Relaxed structures: Ti2Pt9In

One point defect at a time was put into Ti2Pt9In: Ti vacancy; In-on-Pt antisite (site 2 of 4); Pt vacancy (site 4 of 4). The perfect cell has 24 atoms. Its lattice was held, and the atoms relaxed.

A neutral Ti vacancy in Ti2Pt9In (P4/mmm), 24-atom cell, relaxed in r2SCAN:
{"group": "I4mm", "cell": {"a": 5.586, "c": 23.738}, "sites": [["In", "2a", 0, 0, 0.0017], ["In", "2a", 0, 0, 0.5046], ["Pt", "4b", 0, 0.5, 0.169], ["Pt", "4b", 0, 0.5, 0.3306], ["Pt", "4b", 0, 0.5, 0.4999], ["Pt", "8c", 0.2485, 0.2485, 0.0901], ["Pt", "8c", 0.2495, 0.2495, 0.4112], ["Pt", "8c", 0.2499, 0.2499, 0.2492], ["Ti", "2a", 0, 0, 0.3324], ["Ti", "2a", 0, 0, 0.6654], ["Ti", "2a", 0, 0, 0.8287]]}

A neutral Ti vacancy in Ti2Pt9In (P4/mmm), 24-atom cell, relaxed in PBEsol:
{"group": "I4mm", "cell": {"a": 5.554, "c": 23.618}, "sites": [["In", "2a", 0, 0, 0.0016], ["In", "2a", 0, 0, 0.5044], ["Pt", "4b", 0, 0.5, 0.1689], ["Pt", "4b", 0, 0.5, 0.3306], ["Pt", "4b", 0, 0.5, 0.4999], ["Pt", "8c", 0.2484, 0.2484, 0.0901], ["Pt", "8c", 0.2495, 0.2495, 0.4113], ["Pt", "8c", 0.2498, 0.2498, 0.2491], ["Ti", "2a", 0, 0, 0.3322], ["Ti", "2a", 0, 0, 0.6656], ["Ti", "2a", 0, 0, 0.8289]]}

A neutral In-on-Pt antisite (site 2 of 4) in Ti2Pt9In (P4/mmm), 24-atom cell, relaxed in r2SCAN:
{"group": "Fmmm", "cell": {"a": 7.899, "b": 7.899, "c": 23.738}, "sites": [["In", "4a", 0, 0, 0], ["In", "8d", 0.25, 0, 0.25], ["Pt", "4b", 0, 0, 0.5], ["Pt", "8c", 0, 0.25, 0.25], ["Pt", "8e", 0.25, 0.25, 0], ["Pt", "8i", 0, 0, 0.1613], ["Pt", "8i", 0, 0, 0.3372], ["Pt", "16j", 0.25, 0.25, 0.1622], ["Pt", "16m", 0, 0.2479, 0.0823], ["Ti", "16n", 0.238, 0, 0.4124]]}

A neutral In-on-Pt antisite (site 2 of 4) in Ti2Pt9In (P4/mmm), 24-atom cell, relaxed in PBEsol:
{"group": "Fmmm", "cell": {"a": 7.854, "b": 7.854, "c": 23.618}, "sites": [["In", "4a", 0, 0, 0], ["In", "8d", 0.25, 0, 0.25], ["Pt", "4b", 0, 0, 0.5], ["Pt", "8c", 0, 0.25, 0.25], ["Pt", "8e", 0.25, 0.25, 0], ["Pt", "8i", 0, 0, 0.1614], ["Pt", "8i", 0, 0, 0.3373], ["Pt", "16j", 0.25, 0.25, 0.1623], ["Pt", "16m", 0, 0.2485, 0.0824], ["Ti", "16n", 0.2388, 0, 0.4128]]}

A neutral Pt vacancy (site 4 of 4) in Ti2Pt9In (P4/mmm), 24-atom cell, relaxed in r2SCAN:
23
Lattice="-3.9496 3.9496 0 -3.9496 -3.9496 0 3.9496 0 11.8688" pbc="T T T"
Pt -5.822 1.975 0.007
Pt -2.078 1.975 0.007
In -3.95 -3.789 0.107
In -3.95 -0.16 0.107
Pt -5.924 0 2.087
Pt -1.975 0 2.087
Pt -3.95 1.975 2.119
Ti -3.95 -0.032 3.922
Ti 0 0.032 3.922
Pt -2.045 -1.975 3.961
Pt -1.905 1.975 3.961
Pt -3.95 -1.975 5.914
Pt -5.924 0 5.901
Pt -1.975 0 5.901
Pt -3.95 1.975 5.903
Pt -1.964 -1.975 7.854
Ti -3.95 -0.008 7.93
Ti 0 0.008 7.93
Pt -1.986 1.975 7.854
Pt 0 1.975 9.738
Pt 0 -1.975 9.787
Pt -1.975 0 9.791
Pt 1.975 0 9.791

A neutral Pt vacancy (site 4 of 4) in Ti2Pt9In (P4/mmm), 24-atom cell, relaxed in PBEsol:
23
Lattice="-3.9271 3.9271 0 -3.9271 -3.9271 0 3.9271 0 11.8089" pbc="T T T"
Pt -5.776 1.964 0.003
Pt -2.078 1.964 0.003
In -3.927 -3.758 0.109
In -3.927 -0.169 0.109
Pt -5.891 0 2.077
Pt -1.964 0 2.077
Pt -3.927 1.964 2.107
Pt -2.022 -1.964 3.944
Ti -3.927 -0.03 3.902
Ti 0 0.03 3.902
Pt -1.905 1.964 3.944
Pt -3.927 -1.964 5.881
Pt -5.891 0 5.874
Pt -1.964 0 5.874
Pt -3.927 1.964 5.877
Pt -1.955 -1.964 7.816
Pt -1.972 1.964 7.816
Ti -3.927 -0.008 7.885
Ti 0 0.008 7.885
Pt 0 -1.964 9.735
Pt -1.964 0 9.741
Pt 1.964 0 9.741
Pt 0 1.964 9.692
